Relaxed structures: Mg2CdZn2O5

In Mg2CdZn2O5, every O atom was replaced by S or Se. Each began in the structure of Mg2CdZn2O5, and the atoms and the lattice relaxed within its symmetry.

Mg2CdZn2S5 (R3m), relaxed in PBEsol (VASP):
{"group": "R3m", "cell": {"a": 3.933, "c": 48.425}, "sites": [["Cd", "3a", 0, 0, 0.6002], ["Mg", "3a", 0, 0, 0.1977], ["Mg", "3a", 0, 0, 0.4005], ["S", "3a", 0, 0, 0.1471], ["S", "3a", 0, 0, 0.3499], ["S", "3a", 0, 0, 0.5484], ["S", "3a", 0, 0, 0.7511], ["S", "3a", 0, 0, 0.9542], ["Zn", "3a", 0, 0, 0.002], ["Zn", "3a", 0, 0, 0.799]]}
